Crystal record: In2Ga4P3Sb3 (P3m1)

In2Ga4P3Sb3 was built from In2Al4P3Sb3 (P3m1; itself made from AlSb by substitution) by replacing Al by Ga.

The geometry is from r2SCAN (VASP, 520 eV cutoff) under symmetry constraints. Values from PBEsol (VASP) and the machine-learned potential PET-OMAD-S follow a separate relaxation.

Computing times, on virtual CPUs of a shared Intel Xeon server
Method | k-points | One run
r2SCAN (VASP) | 7×7×1 | 6.2 min on 1 CPU
PBEsol (VASP) | 7×7×1 | 3.7 min on 1 CPU
HSE06 (VASP) | 8×8×1 | 19 min on 16 CPUs
PET-OMAD-S | n/a | under 1 s on 1 CPU
One run is the wall time to compute the 12-atom cell from scratch, at fixed geometry with those k-points, plus any analysis of its bands, orbitals and charges, which differs between methods. HSE06 (VASP) takes its exact exchange from every second k-point along each axis.

The formation energy's elemental references include orthorhombic P.

Property | r2SCAN | PBEsol | PET-OMAD-S
Formation energy (eV/atom) | −0.257 | −0.136 | −0.145
Volume per atom (Å³) | 26.33 | 26.02 | 25.90

It has no band gap in r2SCAN. TM in the program VASP has no result, as its relaxation didn't settle in 14 steps.

At 0 K, PET-OMAD-S finds a vibration that is very soft or unstable.

data_In2Ga4P3Sb3
_symmetry_space_group_name_H-M 'P3m1'
_symmetry_Int_Tables_number 156
_cell_length_a 4.198
_cell_length_b 4.198
_cell_length_c 20.7
_cell_angle_alpha 90
_cell_angle_beta 90
_cell_angle_gamma 120
loop_
_atom_site_label
_atom_site_fract_x
_atom_site_fract_y
_atom_site_fract_z
Ga1 0 0 0.9941
Ga2 0.3333 0.6667 0.1401
Ga3 0.3333 0.6667 0.6735
Ga4 0.6667 0.3333 0.8477
P1 0.3333 0.6667 0.0265
P2 0.3333 0.6667 0.5595
P3 0 0 0.8796
In1 0.6667 0.3333 0.3216
In2 0 0 0.519
Sb1 0.6667 0.3333 0.1866
Sb2 0 0 0.3824
Sb3 0.6667 0.3333 0.7193